Relaxed structures: Au3InBi

In Au3InBi, a fraction x of the Bi atoms was replaced by Sb. Every composition used one cell of 15 atoms with 3 of these sites, and the atoms and the lattice relaxed.

Au9In3Bi2Sb (R3), unstable to distortion according to a learned potential, relaxed in PBEsol (VASP):
{"group": "R3", "cell": {"a": 7.95, "c": 18.219}, "sites": [["Au", "3a", 0, 0, 0.2653], ["Au", "3a", 0, 0, 0.6034], ["Au", "3a", 0, 0, 0.9438], ["Au", "9b", 0.003, 0.3454, 0.9943], ["Au", "9b", 0.0149, 0.6691, 0.7291], ["Bi", "3a", 0, 0, 0.4391], ["Bi", "3a", 0, 0, 0.7753], ["In", "9b", 0.0046, 0.6692, 0.5642], ["Sb", "3a", 0, 0, 0.1104]]}

Au9In3BiSb2 (R3), unstable to distortion according to a learned potential, relaxed in PBEsol (VASP):
{"group": "R3", "cell": {"a": 7.966, "c": 17.928}, "sites": [["Au", "3a", 0, 0, 0.2627], ["Au", "3a", 0, 0, 0.6089], ["Au", "3a", 0, 0, 0.936], ["Au", "9b", 0.0027, 0.6552, 0.3997], ["Au", "9b", 0.0115, 0.3407, 0.9935], ["Bi", "3a", 0, 0, 0.438], ["In", "9b", 0.001, 0.671, 0.5649], ["Sb", "3a", 0, 0, 0.1049], ["Sb", "3a", 0, 0, 0.7754]]}

Au3InSb (P3m1), relaxed in r2SCAN (VASP):
{"group": "P3m1", "cell": {"a": 4.66, "c": 5.965}, "sites": [["Au", "1a", 0, 0, 0.7909], ["Au", "1b", "1/3", "2/3", 0.9632], ["Au", "1c", "2/3", "1/3", 0.2284], ["In", "1c", "2/3", "1/3", 0.7109], ["Sb", "1a", 0, 0, 0.3066]]}

Au3InSb (P3m1), relaxed in PBEsol (VASP):
{"group": "P3m1", "cell": {"a": 4.596, "c": 5.917}, "sites": [["Au", "1a", 0, 0, 0.803], ["Au", "1b", "1/3", "2/3", 0.9791], ["Au", "1c", "2/3", "1/3", 0.2081], ["In", "1c", "2/3", "1/3", 0.6971], ["Sb", "1a", 0, 0, 0.3128]]}
